Computed properties of SrCaAl2Si2O8F2 (C2)

This crystal was built from CaAlSiO4F (C2/c) by replacing 50% of the Ca by Sr in an ordered pattern.

We optimised the atoms and lattice with plane-wave r2SCAN in our DFT code, keeping the symmetry. We then ran the hybrid HSE06 (VASP) on the result. For comparison we relaxed it with PBEsol (our DFT code).

Computing times, on virtual CPUs of a shared AMD EPYC server
Method | k-points | One run
r2SCAN (our DFT code) | 5×5×4 | 93 s on 1 CPU
PBEsol (our DFT code) | 5×5×4 | 57 s on 1 CPU
mBEEF (VASP) | 5×5×4 | not given
r2SCAN+D3(BJ)-ATM (our DFT code) | 5×5×4 | 47 s on 1 CPU
HSE06 (VASP) | 3×3×2 | not given
DD-RSH-CAM+SOC (our DFT code) | 3×3×2 | 6.6 min on 2 CPUs
HSE06+BSE (VASP) | 4×4×3 | not given
One run is the wall time to compute the 16-atom cell from scratch, at fixed geometry with those k-points, plus any analysis of its bands, orbitals and charges, which differs between methods. One run of DD-RSH-CAM+SOC (our DFT code) leaves out the run for its permittivity. The time of a method with +BSE in its name includes its semilocal bands and screening, but not the run whose gap it borrows.

data_SrCaAl2Si2O8F2
_symmetry_space_group_name_H-M 'C2'
_symmetry_Int_Tables_number 5
_cell_length_a 6.51
_cell_length_b 8.598
_cell_length_c 6.965
_cell_angle_alpha 90
_cell_angle_beta 114.5
_cell_angle_gamma 90
loop_
_atom_site_label
_atom_site_fract_x
_atom_site_fract_y
_atom_site_fract_z
O1 0.104 0.2019 0.869
O2 0.0842 0.7953 0.3506
O3 0.1908 0.4336 0.1566
O4 0.2964 0.0743 0.3483
F1 0 0.0577 0.5
F2 0 0.9332 0
Al1 0.4945 0.4995 0.2469
Si1 0 0.6887 0.5
Si2 0 0.3126 0
Sr1 0 0.3346 0.5
Ca1 0 0.6639 0

At 0 K, r2SCAN finds no imaginary vibration at the zone centre.

Property | r2SCAN | HSE06 | PBEsol
Band gap (eV) | 6.07 | 7.16 | 5.22
Formation energy (eV/atom) | −3.414 | n/a | −3.203
Volume per atom (Å³) | 11.09 | n/a | 11.10
Mean static permittivity | 9.1 | n/a | 9.9
Bulk modulus (GPa) | n/a | n/a | 132
Harmonic-mean electron mass (m_e) | 0.462 | n/a | 0.445

In r2SCAN the gap is direct; the valence edge is mainly O p. The hybrid DD-RSH-CAM+SOC in our DFT code disagrees on the band gap, giving 9.63 eV. Excitons were added by the Bethe-Salpeter equation (HSE06+BSE, in VASP), on PBEsol bands moved rigidly to the gap of HSE06. The equation's k-mesh and limited bands can put its refractive index 5% off, or 10% near the absorption edge. HSE06's gap is often 1 to 3 eV too narrow in a wide-gap crystal, and about 1 eV in a thin film, which puts the excitons too low by as much, and an index up to 15% too high. In HSE06+BSE, the mean refractive index at 589 nm is 1.75.